Orthorhombic Ba2MgCd3Sb4 from first principles

This crystal was built from BaMg2Sb2 (I4/mmm) by replacing 75% of the Mg by Cd in an ordered pattern.

How was it computed?
The geometry is from r2SCAN (our DFT code, 500 eV cutoff) under symmetry constraints. Values from the hybrid HSE06 (our DFT code) and PBEsol (our DFT code) follow a separate relaxation.

Computing times, on virtual CPUs of a shared AMD EPYC server
Method | k-points | One run
r2SCAN (our DFT code) | 5×5×5 | 2 min on 1 CPU
PBEsol (our DFT code) | 5×5×5 | 82 s on 1 CPU
SCAN (VASP) | 5×5×5 | not given
TASK (VASP) | 5×5×5 | not given
HSE06 (our DFT code) | 5×5×5 | 1.7 min on 8 CPUs
One run is the wall time to compute the 10-atom cell from scratch, at fixed geometry with those k-points, plus any analysis of its bands, orbitals and charges, which differs between methods.

Spin-orbit coupling is left out of the properties listed below, though the crystal holds Sb.

Where are the atoms?
The crystal is orthorhombic (C222). Its primitive cell in POSCAR format:
Ba2MgCd3Sb4
1.0
-4.5542 4.5542 0
-4.5552 -4.5552 0
2.2776 2.2776 7.5027
Cd Mg Sb Ba
3 1 4 2
Direct
0.75 0.5 0.5
0.25 0 0.5
0.75 0 0.5
0.25 0.5 0.5
0.0038 0.3756 0.7451
0.4962 0.8695 0.7451
0.4962 0.1305 0.2549
0.0038 0.6244 0.2549
0.9944 0 0
0.5056 0.5 0

What is known of its stability?
At 0 K, r2SCAN finds no imaginary vibration at the zone centre, though the machine-learned potential MACE-MPA-0 finds a vibration that is very soft or unstable. Its r2SCAN energy of mixing from BaMg2Sb2 and BaCd2Sb2 in the I4/mmm structure is −5 meV/atom.

What does the calculation predict?
Band gap (eV): r2SCAN gives 0.04, HSE06 gives 0.15, PBEsol gives 0.00
Formation energy (eV/atom): r2SCAN gives −0.714, HSE06 gives −0.694, PBEsol gives −0.579
Volume per atom (Å³): r2SCAN gives 31.13, HSE06 gives 31.04, PBEsol gives 29.56
Bulk modulus (GPa): HSE06 gives 37, PBEsol gives 40

TASK in the program VASP disagrees on the band gap, giving 0.48 eV.